Relaxed structures: GeSi2N4

One point defect at a time was put into GeSi2N4: Si vacancy (site 1 of 2); Ge-on-Si antisite (site 1 of 2); Si-on-Ge antisite. The perfect cell has 28 atoms. Its lattice was held, and the atoms relaxed.

A neutral Si vacancy (site 1 of 2) in GeSi2N4 (P21/m), 28-atom cell, spin-polarized, relaxed in PBE (VASP):
27
Lattice="0 5.9662 0 -3.8689 0 -6.7951 -7.7883 -2.9831 0" pbc="T T T"
N -9.314 0.759 -6.659
N -9.314 3.716 -6.659
Ge -9.254 -0.746 -5.621
Ge -9.234 2.237 -5.598
Si -6.097 2.237 -5.212
Si -6.108 -0.746 -5.137
N -5.29 0.751 -4.732
N -5.29 3.723 -4.732
N -7.743 -0.746 -4.586
N -7.707 2.237 -4.531
N -2.931 2.237 -4.496
N -2.927 5.22 -4.478
Si -3.702 0.752 -3.996
Si -3.702 3.723 -3.996
Si -7.899 2.237 -2.783
N -8.8 -2.372 -2.304
N -3.931 0.779 -2.273
N -8.8 0.88 -2.304
N -3.931 3.696 -2.273
N -6.184 -0.746 -2.141
N -6.319 2.237 -2.077
Si -5.536 0.751 -1.598
Si -5.536 3.724 -1.598
Ge -2.42 0.737 -1.184
Ge -2.42 3.738 -1.184
N -2.454 -0.746 -0.075
N -2.389 2.237 -0.137

A neutral Ge-on-Si antisite (site 1 of 2) in GeSi2N4 (P21/m), 28-atom cell, relaxed in PBE (VASP):
28
Lattice="0 5.9662 0 -3.8689 0 -6.7951 -7.7883 -2.9831 0" pbc="T T T"
N -9.23 0.761 -6.684
N -9.23 3.714 -6.684
Ge -9.199 -0.746 -5.658
Ge -9.182 2.237 -5.61
Si -6.104 -0.746 -5.192
Si -6.116 2.237 -5.171
N -5.28 0.746 -4.744
N -5.28 3.729 -4.744
N -7.715 -0.746 -4.577
N -7.714 2.237 -4.48
N -2.876 2.237 -4.5
N -2.893 5.22 -4.505
Si -3.684 0.747 -4.025
Si -3.684 3.728 -4.025
Ge -7.988 -0.746 -2.772
Si -7.966 2.237 -2.759
N -8.808 -2.303 -2.264
N -8.808 0.811 -2.264
N -3.934 0.759 -2.304
N -3.934 3.716 -2.304
N -6.361 2.237 -2.066
N -6.303 -0.746 -2.034
Si -5.524 0.757 -1.617
Si -5.524 3.717 -1.617
Ge -2.493 0.74 -1.157
Ge -2.493 3.734 -1.157
N -2.447 -0.746 -0.111
N -2.428 2.237 -0.108

A neutral Si-on-Ge antisite in GeSi2N4 (P21/m), 28-atom cell, relaxed in PBE (VASP):
28
Lattice="0 5.9662 0 -3.8689 0 -6.7951 -7.7883 -2.9831 0" pbc="T T T"
N -9.215 0.746 -6.677
N -9.257 3.729 -6.666
Ge -9.195 -0.745 -5.614
Ge -9.195 2.236 -5.614
Si -6.122 -0.758 -5.21
Si -6.122 2.249 -5.21
N -5.287 0.746 -4.801
N -5.285 3.729 -4.724
N -7.717 -0.737 -4.492
N -7.717 2.229 -4.492
N -2.895 2.24 -4.489
N -2.895 5.218 -4.489
Si -3.705 0.746 -4.039
Si -3.686 3.729 -3.99
Si -7.97 -0.74 -2.759
Si -7.97 2.232 -2.759
N -8.763 -2.237 -2.286
N -3.95 0.746 -2.314
N -8.808 0.746 -2.241
N -3.871 3.729 -2.242
N -6.361 -0.747 -2.054
N -6.361 2.239 -2.054
Si -5.537 0.746 -1.613
Si -5.514 3.729 -1.606
Ge -2.478 0.746 -1.181
Si -2.455 3.729 -1.185
N -2.435 -0.814 -0.165
N -2.435 2.306 -0.165
